Relaxed structures: In3Ga2P4As

In In3Ga2P4As, every In atom was replaced by Al or Sb. Each began in the structure of In3Ga2P4As, and the atoms and the lattice relaxed within its symmetry.

Al3Ga2P4As (R3m), relaxed in PBE (Quantum ESPRESSO):
{"group": "R3m", "cell": {"a": 3.925, "c": 48.077}, "sites": [["Al", "3a", 0, 0, 0.1999], ["Al", "3a", 0, 0, 0.8008], ["Al", "3a", 0, 0, 0.9982], ["As", "3a", 0, 0, 0.0498], ["Ga", "3a", 0, 0, 0.4018], ["Ga", "3a", 0, 0, 0.5992], ["P", "3a", 0, 0, 0.2495], ["P", "3a", 0, 0, 0.4514], ["P", "3a", 0, 0, 0.649], ["P", "3a", 0, 0, 0.8505]]}
